Relaxed structures: Mg2Pb

Films of Mg2Pb with (111) faces were cut to different thicknesses. Each has the bulk's composition, and bare surfaces. The in-plane lattice was held at the bulk's, and all atoms relaxed.

Mg2Pb (Fm-3m), relaxed in PBEsol (VASP):
{"group": "Fm-3m", "cell": {"a": 6.863}, "sites": [["Mg", "8c", 0.25, 0.25, 0.25], ["Pb", "4a", 0, 0, 0]]}

The (111) surface of Mg2Pb (Fm-3m), 4.0 Å film, relaxed in PBE (Quantum ESPRESSO):
3
Lattice="4.8973 0 0 -2.4486 4.2412 0 0 0 14.9921" pbc="T T F"
Mg 0 0 6.673
Pb 0 2.827 7.496
Mg 2.449 1.414 8.319

The (111) surface of Mg2Pb (Fm-3m), 4.0 Å film, relaxed in PBEsol (VASP):
3
Lattice="4.8532 0 0 -2.4266 4.203 0 0 0 14.9921" pbc="T T F"
Mg 0 0 6.688
Pb 0 2.802 7.496
Mg 2.427 1.401 8.304

The (111) surface of Mg2Pb (Fm-3m), 8.0 Å film, relaxed in PBE (Quantum ESPRESSO):
6
Lattice="4.8973 0 0 -2.4486 4.2412 0 0 0 18.9762" pbc="T T F"
Mg 0 0 6.871
Pb 0 2.827 7.297
Mg 2.449 1.414 8.632
Mg 0 2.827 10.344
Pb 2.449 1.414 11.679
Mg 0 0 12.105

The (111) surface of Mg2Pb (Fm-3m), 8.0 Å film, relaxed in PBEsol (VASP):
6
Lattice="4.8532 0 0 -2.4266 4.203 0 0 0 18.9762" pbc="T T F"
Mg 0 0 6.867
Pb 0 2.802 7.329
Mg 2.427 1.401 8.621
Mg 0 2.802 10.356
Pb 2.427 1.401 11.647
Mg 0 0 12.109

The (111) surface of Mg2Pb (Fm-3m), 12.0 Å film, relaxed in PBE (Quantum ESPRESSO):
9
Lattice="4.8973 0 0 -2.4486 4.2412 0 0 0 22.9603" pbc="T T F"
Mg 0 0 6.787
Pb 0 2.827 7.329
Mg 2.449 1.414 8.529
Mg 0 2.827 10.411
Pb 2.449 1.414 11.48
Mg 0 0 12.549
Mg 2.449 1.414 14.432
Pb 0 0 15.631
Mg 0 2.827 16.173

The (111) surface of Mg2Pb (Fm-3m), 12.0 Å film, relaxed in PBEsol (VASP):
9
Lattice="4.8532 0 0 -2.4266 4.203 0 0 0 22.9603" pbc="T T F"
Mg 0 0 6.822
Pb 0 2.802 7.373
Mg 2.427 1.401 8.551
Mg 0 2.802 10.432
Pb 2.427 1.401 11.48
Mg 0 0 12.528
Mg 2.427 1.401 14.409
Pb 0 0 15.588
Mg 0 2.802 16.138

The (111) surface of Mg2Pb (Fm-3m), 15.9 Å film, relaxed in PBE (Quantum ESPRESSO):
12
Lattice="4.8973 0 0 -2.4486 4.2412 0 0 0 26.9444" pbc="T T F"
Mg 0 0 6.781
Pb 0 2.827 7.322
Mg 2.449 1.414 8.525
Mg 0 2.827 10.395
Pb 2.449 1.414 11.49
Mg 0 0 12.461
Mg 2.449 1.414 14.483
Pb 0 0 15.454
Mg 0 2.827 16.549
Mg 0 0 18.419
Pb 0 2.827 19.623
Mg 2.449 1.414 20.164

The (111) surface of Mg2Pb (Fm-3m), 15.9 Å film, relaxed in PBEsol (VASP):
12
Lattice="4.8532 0 0 -2.4266 4.203 0 0 0 26.9444" pbc="T T F"
Mg 0 0 6.837
Pb 0 2.802 7.386
Mg 2.427 1.401 8.569
Mg 0 2.802 10.438
Pb 2.427 1.401 11.508
Mg 0 0 12.471
Mg 2.427 1.401 14.473
Pb 0 0 15.436
Mg 0 2.802 16.507
Mg 0 0 18.376
Pb 0 2.802 19.559
Mg 2.427 1.401 20.107
